Relaxed structures: Li4GeO4

In Li4GeO4, a fraction x of the O atoms was replaced by S. Every composition used one cell of 18 atoms with 8 of these sites, and the atoms and the lattice relaxed.

Li4GeO4 (Cmcm), relaxed in LDA (GPAW):
{"group": "Cmcm", "cell": {"a": 7.748, "b": 7.269, "c": 6.017}, "sites": [["Ge", "4c", 0, 0.3406, 0.25], ["Li", "8e", 0.1606, 0, 0], ["Li", "8g", 0.1481, 0.2719, 0.75], ["O", "8f", 0, 0.2041, 0.0047], ["O", "8g", 0.1965, 0.4642, 0.25]]}

Li4GeO4 (Cmcm), relaxed in vdW-DF (SIESTA):
{"group": "Cmcm", "cell": {"a": 8.014, "b": 7.557, "c": 6.239}, "sites": [["Ge", "4c", 0, 0.338, 0.25], ["Li", "8e", 0.1626, 0, 0], ["Li", "8g", 0.1483, 0.2756, 0.75], ["O", "8f", 0, 0.2026, 0.0057], ["O", "8g", 0.1961, 0.4607, 0.25]]}

Li8Ge2SO7 (Pm), relaxed in vdW-DF (SIESTA):
{"group": "Pm", "cell": {"a": 5.567, "b": 6.357, "c": 5.902, "beta": 94.06}, "sites": [["Ge", "1a", 0.3406, 0, 0.2887], ["Ge", "1b", 0.6547, 0.5, 0.6711], ["Li", "1a", 0.619, 0, 0.9038], ["Li", "1a", 0.8202, 0, 0.5712], ["Li", "1b", 0.1341, 0.5, 0.4234], ["Li", "1b", 0.4421, 0.5, 0.145], ["Li", "2c", 0.1435, 0.286, 0.8467], ["Li", "2c", 0.8457, 0.2566, 0.1721], ["O", "1a", 0.6652, 0, 0.2447], ["O", "1b", 0.3341, 0.5, 0.712], ["O", "1b", 0.7473, 0.5, 0.3722], ["O", "2c", 0.2132, 0.2504, 0.1753], ["O", "2c", 0.7879, 0.2667, 0.8153], ["S", "1a", 0.2622, 0, 0.6491]]}

Li4GeS2O2 (Cmcm), unstable to distortion according to a learned potential, relaxed in LDA (GPAW):
{"group": "Cmcm", "cell": {"a": 9.538, "b": 8.164, "c": 6.246}, "sites": [["Ge", "4c", 0, 0.2949, 0.25], ["Li", "8e", 0.1306, 0, 0], ["Li", "8g", 0.1264, 0.2729, 0.75], ["O", "8f", 0, 0.1801, 0.0049], ["S", "8g", 0.1946, 0.435, 0.25]]}

Li4GeS2O2 (Cmcm), unstable to distortion according to a learned potential, relaxed in vdW-DF (SIESTA):
{"group": "Cmcm", "cell": {"a": 9.865, "b": 8.462, "c": 6.529}, "sites": [["Ge", "4c", 0, 0.2928, 0.25], ["Li", "8e", 0.1318, 0, 0], ["Li", "8g", 0.129, 0.2777, 0.75], ["O", "8f", 0, 0.179, 0.0066], ["S", "8g", 0.1954, 0.4329, 0.25]]}

Li4GeS3O (Cmc21), relaxed in vdW-DF (SIESTA):
{"group": "Cmc2_1", "cell": {"a": 9.677, "b": 8.941, "c": 7.289}, "sites": [["Ge", "4a", 0, 0.3197, 0.2159], ["Li", "8b", 0.1399, 0.282, 0.7916], ["Li", "8b", 0.1461, 0.0381, 0.0009], ["O", "4a", 0, 0.2097, 0.9961], ["S", "4a", 0, 0.1813, 0.4792], ["S", "8b", 0.2006, 0.4531, 0.2368]]}

Li4GeS4 (Cmcm), relaxed in vdW-DF (SIESTA):
{"group": "Cmcm", "cell": {"a": 9.797, "b": 9.317, "c": 7.928}, "sites": [["Ge", "4c", 0, 0.3397, 0.25], ["Li", "8e", 0.1673, 0, 0], ["Li", "8g", 0.1525, 0.2691, 0.75], ["S", "8f", 0, 0.2009, 0.0083], ["S", "8g", 0.1999, 0.4679, 0.25]]}
